Crystal record: InNa2AgO2 (I4mm)

This crystal was modelled from KNa2CuO2 (I4mm) by replacing Cu by Ag, then replacing K by In.

PBEsol: plane-wave DFT (our DFT code), gave the structure
MACE-MPA-0+D3(BJ): machine-learned potential, relaxed for itself
r2SCAN+D4: meta-GGA DFT (our DFT code), relaxed for itself
PBE+D3: plane-wave DFT (VASP), relaxed for itself

Computing times, on virtual CPUs of a shared Intel Xeon (Granite Rapids) server
Method | k-points | One run
PBEsol (our DFT code) | 6×6×6 | 22 s on 1 CPU
PBE+D3 (VASP) | 6×6×6 | not given
r2SCAN+D4 (our DFT code) | 6×6×6 | 88 s on 1 CPU
MACE-MPA-0+D3(BJ) | n/a | 1.3 s on 1 CPU
One run is the wall time to compute the 6-atom cell from scratch, at fixed geometry with those k-points, plus any analysis of its bands, orbitals and charges, which differs between methods.

A machine-learned potential finds that this structure, once disturbed, distorts and gains at least 64 meV per atom.

Property | PBEsol | MACE-MPA-0+D3(BJ) | r2SCAN+D4 | PBE+D3
Band gap (eV) | 0.00 | n/a | 0.00 | 0.16
Formation energy (eV/atom) | −0.812 | −0.941 | −0.931 | −0.890
Volume per atom (Å³) | 16.86 | 16.74 | 16.79 | 17.42
Bulk modulus (GPa) | 40 | 41 | n/a | n/a
Highest TO phonon at Γ (cm⁻¹) | 533 | 495 | 530 | 504

It has no band gap in PBEsol.

At 0 K, PBEsol finds no imaginary vibration at the zone centre, though MACE-MPA-0+D3(BJ) finds it unstable, with imaginary vibration in a supercell of 48 atoms (down to 36i cm⁻¹).

The crystal is tetragonal (I4mm). Its primitive cell in POSCAR format:
InNa2AgO2
1.0
0 -4.5214 0
-4.5214 0 0
2.2607 -2.2607 -4.9475
O Na In Ag
2 2 1 1
Direct
0.1954 0.8046 0.6092
0.7841 0.2159 0.4318
0.7812 0.7188 0.4376
0.2812 0.2188 0.4376
0.5678 0.4322 0.8644
0.9953 0.0047 0.0094

Na has 4 O at 2.26 to 2.41 Å.